Relaxed structures: TiO2

A uniaxial stress strained TiO2 along [001]. Positive strain is tensile. The atoms and the rest of the lattice relaxed, so that the only stress is the imposed one.

TiO2 (I41/amd), -0.75% uniaxial strain along [001], relaxed in PBE (VASP):
{"group": "I4_1/amd", "origin": 2, "cell": {"a": 3.811, "c": 9.639}, "sites": [["O", "8e", 0, 0.25, 0.1676], ["Ti", "4b", 0, 0.25, 0.375]]}

TiO2 (I41/amd), -1.5% uniaxial strain along [001], relaxed in PBE (VASP):
{"group": "I4_1/amd", "origin": 2, "cell": {"a": 3.82, "c": 9.566}, "sites": [["O", "8e", 0, 0.25, 0.1667], ["Ti", "4b", 0, 0.25, 0.375]]}

TiO2 (I41/amd), -2.25% uniaxial strain along [001], relaxed in PBE (VASP):
{"group": "I4_1/amd", "origin": 2, "cell": {"a": 3.828, "c": 9.493}, "sites": [["O", "8e", 0, 0.25, 0.1657], ["Ti", "4b", 0, 0.25, 0.375]]}

TiO2 (I41/amd), -2.25% uniaxial strain along [001], other dimensions held, relaxed in PBE (VASP):
{"group": "I4_1/amd", "origin": 2, "cell": {"a": 3.803, "c": 9.493}, "sites": [["O", "8e", 0, 0.25, 0.1657], ["Ti", "4b", 0, 0.25, 0.375]]}
